Relaxed structures: GeSiO4

In GeSiO4, every Ge atom was replaced by Zr or Hf. Each began in the structure of GeSiO4, and the atoms and the lattice relaxed within its symmetry.

HfSiO4 (P63mc), relaxed in PBEsol (Quantum ESPRESSO):
{"group": "P6_3mc", "cell": {"a": 5.815, "c": 9.472}, "sites": [["Hf", "2b", "1/3", "2/3", 0.062], ["O", "2b", "1/3", "2/3", 0.2659], ["O", "6c", 0.0288, 0.5144, 0.4948], ["Si", "2b", "1/3", "2/3", 0.4376]]}

HfSiO4 (P63mc), held on the lattice of GeSiO4, relaxed in PBEsol (Quantum ESPRESSO):
{"group": "P6_3mc", "cell": {"a": 5.436, "c": 8.873}, "sites": [["Hf", "2b", "1/3", "2/3", 0.0619], ["O", "2b", "1/3", "2/3", 0.2654], ["O", "6c", 0.0286, 0.5143, 0.4951], ["Si", "2b", "1/3", "2/3", 0.4372]]}
